Crystal record: LaNi2VO7 (Pmmn)

The starting structure is that of SrV3O7 (Pmmn), with the V on one of its sites replaced by Ni, and Sr replaced by La.

VASP relaxed the atoms and the lattice in PBE+U, with PBE PAW potentials (O, V_pv, Ni_pv, La), a 520 eV cutoff, Gaussian smearing of 0.05 eV, U = 3.25 eV on V d, U = 6.2 eV on Ni d and 4×2×5 k-points along the computed cell's own vectors. r2SCAN was run once at that geometry, with no U, from the same starting spins. The spins are collinear and spin–orbit coupling is left out, so no moment has an orbital part. An atom's moment is the part within a sphere round it, so the atoms' moments needn't add up to the cell's. In a test, such moments on V to Ni lay typically 0.2 to 0.4 μB from measured ordered moments. In a test, a search of spin orders like the one below ended with antiparallel spins for three in four known antiferromagnets, and with parallel ones for seven in eight ferromagnets.

Computing times, on virtual CPUs of a shared Intel Xeon server
Method | k-points | Work | Runs | Total CPU time
PBE+U (VASP) | 4×2×5 | 1 cell of 22 atoms, relaxed | 22 | 24 h
r2SCAN (VASP) | 4×2×5 | 1 cell of 22 atoms, fixed geometry | 1 | 1.7 h
A total includes any relaxation, mostly from another method's geometry, and further runs for band edges, spin states, other properties or references, whose cells and meshes can differ.

A machine-learned potential finds that the relaxed structure, once disturbed, distorts and gains about 183 meV per atom or more. In a metal, r2SCAN tends to overstate moments. The PBE+U formation energy is against the pure elements, each relaxed by the same method but with no U on V or Ni. It includes the fitted corrections of Wang et al. (2021) that the Materials Project uses: −0.687 eV for each O, −1.700 eV for each V and −2.541 eV for each Ni. In a test on known compounds, such values lay typically 0.05 eV per atom from measured enthalpies, and over 0.18 in one case of ten. It doesn't show whether the crystal is stable against other compounds.

The crystal is orthorhombic (Pmmn). Its 22-atom cell in POSCAR format:
LaNi2VO7
1.0
5.3336 0 0
0 10.6847 0
0 0 5.1571
O V Ni La
14 2 4 2
Direct
0.5 0 0.5855
0 0.5 0.4145
0 0.2017 0.5305
0.5 0.2983 0.4695
0.5 0.7017 0.4695
0 0.7983 0.5305
0.7351 0.1188 0.0293
0.2351 0.3812 0.9707
0.7649 0.6188 0.9707
0.2649 0.8812 0.0293
0.7649 0.3812 0.9707
0.2649 0.1188 0.0293
0.7351 0.8812 0.0293
0.2351 0.6188 0.9707
0.5 0 0.9096
0 0.5 0.0904
0.5 0.2631 0.1139
0.5 0.7369 0.1139
0 0.2369 0.8861
0 0.7631 0.8861
0 0 0.3456
0.5 0.5 0.6544

Spin moments in μB, in the same order of atoms:
PBE+U: 0.00 0.00 0.65 0.65 −0.65 −0.65 0.04 0.04 −0.04 −0.04 0.04 0.04 −0.04 −0.04 0.00 0.00 1.80 −1.80 1.80 −1.80 0.00 0.00
r2SCAN: 0.00 0.00 0.68 0.68 −0.68 −0.68 0.14 0.14 −0.14 −0.14 0.14 0.14 −0.14 −0.14 0.00 0.00 1.78 −1.78 1.78 −1.78 0.00 0.00

Property | Method and value
Net spin moment of the 22-atom cell | PBE+U gives 0.00 μB, r2SCAN gives 0.00 μB
Formation energy | PBE+U gives −1.935 eV/atom
Volume | PBE+U gives 13.36 Å³ per atom

In PBE+U the state given has antiparallel spins that cancel, and no gap or one of under 0.1 eV. Its spins started with sizes of 3 μB on Ni. The crystal was first relaxed from a start with parallel spins, and two other patterns of signs were then tried at that geometry. The lower lay 3 meV per atom of Ni below the first state, so it was relaxed in its turn and is the one given. The first had parallel spins, with a net moment of 11.29 μB for this cell. So small a difference leaves the true order open. The relaxation kept the symmetry of the atoms and their starting spins. Any distortions of under 0.02 Å were then averaged out.